Tetragonal Au6Cr2O8BrCl from first principles

This crystal was modelled from Ag3CrO4Cl (P4/nmm) by replacing 50% of the Cl by Br in an ordered pattern, then replacing Ag by Au.

The geometry is from LDA (Quantum ESPRESSO, 50 Ry cutoff) under symmetry constraints. Values from the machine-learned potential PET-OMat-S follow a separate relaxation.

Computing times, on virtual CPUs of a shared server
Method | k-points | One run
LDA (Quantum ESPRESSO) | 3×3×4 | 5 min on 8 CPUs
revTPSS (VASP) | 3×3×4 | not given
PBE0 (VASP) | 2×2×3 | not given
PET-OMat-S | n/a | under 1 s on 1 CPU
One run is the wall time to compute the 18-atom cell from scratch, at fixed geometry with those k-points, plus any analysis of its bands, orbitals and charges, which differs between methods.

The cell's proportions changed by 53% as it relaxed. A machine-learned potential finds that this structure, once disturbed, distorts and gains at least 87 meV per atom. The properties listed below are for a state with no moment on Cr. The formation energy's elemental references include the Br2 molecule.

Formation energy (eV/atom): LDA gives −0.659
Volume per atom (Å³): LDA gives 16.95, PET-OMat-S gives 19.96

It has no band gap in LDA. PBE in the program VASP has no result, as it relaxes the crystal to another structure. Local-orbital LDA in the program SIESTA has no result, as its relaxation didn't settle in 14 steps.

At 0 K, PET-OMat-S finds it unstable, with imaginary vibration at the zone centre (down to 103i cm⁻¹).

The crystal is tetragonal (P4mm). Its primitive cell in POSCAR format:
Au6Cr2O8BrCl
1.0
6.4991 0 0
0 0 -6.4991
0 7.2239 0
O Br Cl Cr Au
8 1 1 2 6
Direct
0.5 0.3069 0.1407
0.1931 0 0.1407
0.5 0.6931 0.1407
0.8069 0 0.1407
0.6972 0.5 0.8458
0 0.1972 0.8458
0 0.8028 0.8458
0.3028 0.5 0.8458
0 0.5 0.4096
0.5 0 0.733
0.5 0.5 0.9915
0 0 0.9915
0.5 0 0.1195
0.7143 0.2143 0.4844
0.7143 0.7857 0.4844
0 0.5 0.8711
0.2857 0.7857 0.4844
0.2857 0.2143 0.4844